Relaxed structures: AuGa

Films of AuGa with (110) faces were cut to different thicknesses. Each has the bulk's composition, and bare surfaces. The in-plane lattice was held at the bulk's, and all atoms relaxed.

The (110) surface of AuGa (Pnma), 4.7 Å film, relaxed in r2SCAN:
12
Lattice="7.1037 0 0 0 6.3632 0 0 0 17.209" pbc="T T F"
Ga 1.31 0.648 7.126
Au 3.816 1.273 7.308
Ga 2.917 3.673 7.291
Ga 6.217 2.339 7.353
Au 0.545 4.546 7.359
Au 4.988 5.09 7.711
Au 1.36 1.908 9.498
Au 5.802 1.364 9.85
Ga 3.431 0.492 9.918
Au 2.532 4.454 9.901
Ga 0.131 5.52 9.856
Ga 5.038 3.83 10.083

The (110) surface of AuGa (Pnma), 4.7 Å film, relaxed in PBEsol:
12
Lattice="7.0601 0 0 0 6.3214 0 0 0 17.209" pbc="T T F"
Ga 1.251 0.529 7.107
Au 3.712 1.303 7.313
Ga 6.11 2.278 7.275
Ga 2.956 3.736 7.306
Au 0.51 4.414 7.458
Au 4.974 5.193 7.886
Au 1.335 2.032 9.323
Au 5.798 1.253 9.751
Ga 3.353 0.575 9.903
Au 2.596 4.464 9.896
Ga 0.198 5.438 9.934
Ga 5.058 3.69 10.102

The (110) surface of AuGa (Pnma), 6.2 Å film, relaxed in r2SCAN:
16
Lattice="7.1037 0 0 0 6.3632 0 0 0 18.7655" pbc="T T F"
Ga 2.468 5.994 6.535
Au 4.369 1.163 7.161
Ga 3.321 3.474 7.402
Au 0.867 4.288 7.536
Ga 6.238 2.485 8.145
Au 1.61 1.601 8.178
Au 5.21 4.964 8.19
Ga 0.202 6.143 9.216
Ga 3.526 0.22 9.549
Au 5.622 1.399 10.575
Ga 4.594 3.879 10.621
Au 2.118 4.762 10.588
Au 2.861 2.075 11.229
Ga 0.407 2.889 11.363
Au 6.462 5.201 11.605
Ga 1.26 0.369 12.231

The (110) surface of AuGa (Pnma), 6.2 Å film, relaxed in PBEsol:
16
Lattice="7.0601 0 0 0 6.3214 0 0 0 18.7655" pbc="T T F"
Ga 2.268 6.145 6.592
Au 4.257 1.216 7.204
Ga 3.253 3.56 7.483
Au 0.796 4.307 7.452
Ga 6.132 2.522 8.19
Au 5.185 5.037 8.151
Au 1.564 1.775 8.426
Ga 0.244 6.104 9.221
Ga 3.461 0.218 9.544
Au 2.141 4.547 10.339
Au 5.58 1.285 10.615
Ga 4.633 3.799 10.576
Au 2.909 2.015 11.313
Ga 0.452 2.761 11.282
Au 6.508 5.106 11.561
Ga 1.437 0.177 12.174

The (110) surface of AuGa (Pnma), 7.8 Å film, relaxed in r2SCAN:
20
Lattice="7.1037 0 0 0 6.3632 0 0 0 20.322" pbc="T T F"
Ga 2.086 6.329 6.767
Au 0.687 4.371 7.27
Au 4.033 1.35 7.358
Ga 3.165 3.743 7.557
Ga 6.041 2.687 7.776
Au 5.117 5.243 8.268
Au 1.373 1.903 8.584
Ga 0.351 5.945 9.287
Ga 3.306 0.556 9.848
Au 5.787 1.35 10.167
Au 2.425 4.531 10.155
Ga 4.906 3.738 10.474
Ga 0.757 2.763 11.035
Au 6.839 5.084 11.739
Au 3.095 2.062 12.054
Ga 2.171 5.869 12.546
Ga 5.047 0.561 12.765
Au 4.179 4.532 12.964
Au 0.421 1.19 13.052
Ga 6.126 3.147 13.555

The (110) surface of AuGa (Pnma), 7.8 Å film, relaxed in PBEsol:
20
Lattice="7.0601 0 0 0 6.3214 0 0 0 20.322" pbc="T T F"
Ga 2.038 0.005 6.801
Au 0.681 4.343 7.289
Au 4.026 1.326 7.402
Ga 3.181 3.73 7.508
Ga 6.013 2.669 7.88
Au 5.096 5.224 8.33
Au 1.391 1.932 8.6
Ga 0.393 5.926 9.288
Ga 3.269 0.51 9.844
Au 2.422 4.43 10.087
Au 5.74 1.269 10.235
Ga 4.893 3.67 10.479
Ga 0.709 2.765 11.034
Au 6.77 5.093 11.722
Au 3.066 2.064 11.992
Ga 2.149 5.83 12.442
Ga 4.981 0.569 12.814
Au 4.135 4.487 12.92
Au 0.421 1.183 13.033
Ga 6.123 3.166 13.521

The (110) surface of AuGa (Pnma), 9.3 Å film, relaxed in r2SCAN:
24
Lattice="7.1037 0 0 0 6.3632 0 0 0 21.8785" pbc="T T F"
Ga 2.086 6.307 6.73
Au 4.132 1.241 7.226
Au 0.766 4.286 7.293
Ga 3.242 3.613 7.48
Ga 6.042 2.667 7.864
Au 5.082 5.147 8.444
Au 1.411 1.877 8.637
Ga 0.391 5.918 9.208
Ga 3.313 0.374 9.655
Au 5.798 1.259 10.177
Au 2.377 4.342 10.15
Ga 4.953 3.697 10.654
Ga 0.639 2.666 11.225
Au 3.215 2.021 11.728
Au 6.897 5.104 11.701
Ga 2.279 5.989 12.224
Ga 5.201 0.446 12.671
Au 4.181 4.487 13.241
Au 0.51 1.216 13.435
Ga 6.654 3.696 14.015
Ga 2.35 2.75 14.398
Au 4.826 2.078 14.586
Au 1.46 5.122 14.653
Ga 3.506 0.056 15.148

The (110) surface of AuGa (Pnma), 9.3 Å film, relaxed in PBEsol:
24
Lattice="7.0601 0 0 0 6.3214 0 0 0 21.8785" pbc="T T F"
Ga 2.066 6.299 6.779
Au 4.117 1.246 7.272
Au 0.765 4.273 7.328
Ga 3.246 3.626 7.517
Ga 6.036 2.639 7.905
Au 5.115 5.15 8.406
Au 1.439 1.903 8.684
Ga 0.438 5.905 9.243
Ga 3.315 0.348 9.669
Au 5.763 1.238 10.192
Au 2.369 4.296 10.157
Ga 4.934 3.689 10.612
Ga 0.624 2.632 11.267
Au 3.189 2.025 11.721
Au 6.855 5.084 11.687
Ga 2.243 5.974 12.21
Ga 5.12 0.417 12.635
Au 4.119 4.418 13.195
Au 0.443 1.172 13.472
Ga 6.582 3.682 13.973
Ga 2.312 2.696 14.362
Au 4.792 2.048 14.551
Au 1.441 5.076 14.606
Ga 3.492 0.022 15.1
